Al5InP6 (P31m)

Al5InP6 was built from InP (F-43m) by relaxing it anew from the wurtzite structure, then replacing 83.3% of the In by Al in an ordered pattern.

How was it computed?
Structure relaxed by PBE in the program VASP. Relaxed separately: the machine-learned potential PET-OMAD-S.

Computing times, on virtual CPUs of a shared server
Method | k-points | One run
PBE (VASP) | 4×4×4 | 87 s on 1 CPU
PET-OMAD-S | n/a | under 1 s on 1 CPU
One run is the wall time to compute the 12-atom cell from scratch, at fixed geometry with those k-points, plus any analysis of its bands, orbitals and charges, which differs between methods.

The formation energy's elemental references include orthorhombic P.

Where are the atoms?
The crystal is trigonal, P31m (No. 157), with a = 6.815 Å, c = 6.463 Å. Its sites are P 3c (0, 0.3534, 0.869), 2b (1/3, 2/3, 0.371), 1a (0, 0, 0.399); Al 3c (0, 0.3385, 0.500), 2b (1/3, 2/3, 0.000); In 1a (0, 0, 0.001). Al has 4 P at 2.36 to 2.40 Å; In has 4 P at 2.56 to 2.57 Å.

What is known of its stability?
At 0 K, PET-OMAD-S finds no imaginary vibration at the zone centre. Its PBE energy of mixing from InP and AlP in the P63mc structure is +4 meV/atom.

What does the calculation predict?
Property | Method and value
Band gap (eV) | PBE gives 1.87
Formation energy (eV/atom) | PBE gives −0.557, PET-OMAD-S gives −0.502
Volume per atom (Å³) | PBE gives 21.66, PET-OMAD-S gives 21.20
Bulk modulus (GPa) | PET-OMAD-S gives 79
Harmonic-mean electron mass (m_e) | PBE gives 0.340
Harmonic-mean hole mass (m_e) | PBE gives 0.39

In PBE the gap is indirect; the valence edge is mainly P p.